Relaxed structures: Ti3Nb2Ru6Al

One point defect at a time was put into Ti3Nb2Ru6Al: Ti vacancy (next to 1 Al, 1 Nb, 8 Ru and 4 Ti); Nb vacancy (site 1 of 2); Al-on-Nb antisite (site 2 of 2). The perfect cell has 24 atoms. Its lattice was held, and the atoms relaxed.

Ti3Nb2Ru6Al (Pmm2), relaxed in r2SCAN:
{"group": "Pmm2", "cell": {"a": 3.103, "b": 6.151, "c": 9.241}, "sites": [["Al", "1c", 0.5, 0, 0.3357], ["Nb", "1c", 0.5, 0, 0.0008], ["Nb", "1d", 0.5, 0.5, 0.3356], ["Ru", "2g", 0, 0.2481, 0.5009], ["Ru", "2g", 0, 0.2495, 0.1683], ["Ru", "2g", 0, 0.251, 0.8307], ["Ti", "1c", 0.5, 0, 0.6622], ["Ti", "1d", 0.5, 0.5, 0.6682], ["Ti", "1d", 0.5, 0.5, 0.9976]]}

Ti3Nb2Ru6Al (Pmm2), relaxed in PBEsol:
{"group": "Pmm2", "cell": {"a": 3.087, "b": 6.112, "c": 9.183}, "sites": [["Al", "1a", 0, 0, 0.3356], ["Nb", "1a", 0, 0, 0.0002], ["Nb", "1b", 0, 0.5, 0.3358], ["Ru", "2h", 0.5, 0.2477, 0.5012], ["Ru", "2h", 0.5, 0.2495, 0.1682], ["Ru", "2h", 0.5, 0.2514, 0.8305], ["Ti", "1a", 0, 0, 0.6627], ["Ti", "1b", 0, 0.5, 0.6683], ["Ti", "1b", 0, 0.5, 0.9976]]}

A neutral Ti vacancy (next to 1 Al, 1 Nb, 8 Ru and 4 Ti) in Ti3Nb2Ru6Al (Pmm2), 24-atom cell, relaxed in r2SCAN:
{"group": "Fmm2", "cell": {"a": 6.206, "b": 12.302, "c": 18.482}, "sites": [["Al", "4a", 0, 0, 0.1702], ["Al", "4a", 0, 0, 0.6673], ["Nb", "4a", 0, 0, 0.0001], ["Nb", "4a", 0, 0, 0.4955], ["Nb", "8c", 0, 0.2488, 0.6707], ["Ru", "16e", 0.2467, 0.126, 0.9162], ["Ru", "16e", 0.2477, 0.1252, 0.7508], ["Ru", "16e", 0.2496, 0.1248, 0.5829], ["Ti", "4a", 0, 0, 0.8296], ["Ti", "8c", 0, 0.2439, 0.3343], ["Ti", "8c", 0, 0.2491, 0.9981]]}

A neutral Ti vacancy (next to 1 Al, 1 Nb, 8 Ru and 4 Ti) in Ti3Nb2Ru6Al (Pmm2), 24-atom cell, relaxed in PBEsol:
{"group": "Fmm2", "cell": {"a": 6.175, "b": 12.224, "c": 18.366}, "sites": [["Al", "4a", 0, 0, 0.1701], ["Al", "4a", 0, 0, 0.6674], ["Nb", "4a", 0, 0, 0.4955], ["Nb", "4a", 0, 0, 0.9998], ["Nb", "8c", 0, 0.2488, 0.6707], ["Ru", "16e", 0.2475, 0.1258, 0.9157], ["Ru", "16e", 0.2486, 0.1246, 0.7512], ["Ru", "16e", 0.2496, 0.1248, 0.5829], ["Ti", "4a", 0, 0, 0.8299], ["Ti", "8c", 0, 0.2443, 0.3344], ["Ti", "8c", 0, 0.2493, 0.9982]]}

A neutral Nb vacancy (site 1 of 2) in Ti3Nb2Ru6Al (Pmm2), 24-atom cell, relaxed in r2SCAN:
{"group": "Fmm2", "cell": {"a": 6.206, "b": 12.302, "c": 18.482}, "sites": [["Al", "4a", 0, 0, 0.1651], ["Al", "4a", 0, 0, 0.6681], ["Nb", "4a", 0, 0, 0.5013], ["Nb", "8c", 0, 0.2485, 0.6648], ["Ru", "16e", 0.2467, 0.1251, 0.4159], ["Ru", "16e", 0.2487, 0.1254, 0.5833], ["Ru", "16e", 0.2499, 0.1242, 0.251], ["Ti", "4a", 0, 0, 0.3311], ["Ti", "4a", 0, 0, 0.8364], ["Ti", "8c", 0, 0.2415, 0.9984], ["Ti", "8c", 0, 0.2486, 0.3353]]}

A neutral Nb vacancy (site 1 of 2) in Ti3Nb2Ru6Al (Pmm2), 24-atom cell, relaxed in PBEsol:
{"group": "Fmm2", "cell": {"a": 6.175, "b": 12.224, "c": 18.366}, "sites": [["Al", "4a", 0, 0, 0.165], ["Al", "4a", 0, 0, 0.6679], ["Nb", "4a", 0, 0, 0.5012], ["Nb", "8c", 0, 0.2485, 0.6648], ["Ru", "16e", 0.2476, 0.1249, 0.4162], ["Ru", "16e", 0.2497, 0.1251, 0.5829], ["Ru", "16e", 0.2498, 0.1242, 0.2511], ["Ti", "4a", 0, 0, 0.3314], ["Ti", "4a", 0, 0, 0.8365], ["Ti", "8c", 0, 0.2421, 0.9983], ["Ti", "8c", 0, 0.2489, 0.3353]]}

A neutral Al-on-Nb antisite (site 2 of 2) in Ti3Nb2Ru6Al (Pmm2), 24-atom cell, relaxed in r2SCAN:
{"group": "Fmm2", "cell": {"a": 6.206, "b": 12.302, "c": 18.482}, "sites": [["Al", "4a", 0, 0, 0.9181], ["Al", "8c", 0, 0.2493, 0.918], ["Nb", "4a", 0, 0, 0.418], ["Nb", "8c", 0, 0.2497, 0.2516], ["Ru", "16e", 0.2493, 0.1243, 0.8335], ["Ru", "16e", 0.2498, 0.1253, 0.0008], ["Ru", "16e", 0.2499, 0.1244, 0.1659], ["Ti", "4a", 0, 0, 0.0794], ["Ti", "4a", 0, 0, 0.2484], ["Ti", "4a", 0, 0, 0.5843], ["Ti", "4a", 0, 0, 0.7531], ["Ti", "8c", 0, 0.2495, 0.5795]]}

A neutral Al-on-Nb antisite (site 2 of 2) in Ti3Nb2Ru6Al (Pmm2), 24-atom cell, relaxed in PBEsol:
{"group": "Fmm2", "cell": {"a": 6.175, "b": 12.224, "c": 18.366}, "sites": [["Al", "4a", 0, 0, 0.9181], ["Al", "8c", 0, 0.2496, 0.9179], ["Nb", "4a", 0, 0, 0.418], ["Nb", "8c", 0, 0.2498, 0.2513], ["Ru", "16e", 0.249, 0.1242, 0.8336], ["Ru", "16e", 0.2495, 0.1254, 0.0009], ["Ru", "16e", 0.25, 0.1242, 0.1657], ["Ti", "4a", 0, 0, 0.0798], ["Ti", "4a", 0, 0, 0.2485], ["Ti", "4a", 0, 0, 0.5842], ["Ti", "4a", 0, 0, 0.7526], ["Ti", "8c", 0, 0.2496, 0.5798]]}
